Tetragonal Tl2Ge2Cl3I3 from first principles

Tl2Ge2Cl3I3 was modelled from Cs2Pb2Cl3I3 (P-4m2; itself made from CsPbI3 by substitution) by replacing Cs by Tl, then replacing Pb by Ge.

Method
GPAW relaxed the cell in PBE, with GPAW's PBE PAW data sets, plane waves to 550 eV, Gaussian smearing of 0.02 eV. That geometry also served for the hybrid HSE06 (our DFT code). A copy was also relaxed with the machine-learned potential MACE-MPA-0.

Computing times, on virtual CPUs of a shared Intel Xeon (Granite Rapids) server
Method | k-points | One run
PBE (GPAW) | 4×4×2 | 1.8 min on 2 CPUs
HSE06 (our DFT code) | 3×3×1 | not given
MACE-MPA-0 | n/a | under 1 s on 1 CPU
One run is the wall time to compute the 10-atom cell from scratch, at fixed geometry with those k-points, plus any analysis of its bands, orbitals and charges, which differs between methods.

A machine-learned potential finds that this structure, once disturbed, distorts and gains at least 87 meV per atom. Spin-orbit coupling is left out of the properties listed below, though the crystal holds I and Tl. The formation energy's elemental references include the I2 molecule.

Structure
The crystal is tetragonal, P-4m2 (No. 115), with a = 5.633 Å, c = 11.276 Å. Its sites are Cl 2g (0, 1/2, 0.2070), 1a (0, 0, 0); I 2g (1/2, 0, 0.2520), 1d (0, 0, 1/2); Tl 1b (1/2, 1/2, 0), 1c (1/2, 1/2, 1/2); Ge 2e (0, 0, 0.2241).

Properties
Method | Band gap (eV) | Formation energy (eV/atom) | Volume per atom (Å³) | Harmonic-mean electron mass (m_e)
PBE | 0.68 | −0.665 | 35.78 | 0.209
HSE06 | 1.09 | n/a | n/a | n/a
MACE-MPA-0 | n/a | −0.735 | 35.91 | n/a

In PBE the gap is direct; the valence edge is mainly I p and Ge s; the conduction edge is mainly Ge p. LDA in our DFT code disagrees on the band gap, giving 0.22 eV. Local-orbital PBEsol in the program SIESTA has no result, as it relaxes the parent to another structure.

Stability
At 0 K, PBE in our DFT code finds it unstable, with imaginary vibration at the zone centre (down to 169i cm⁻¹).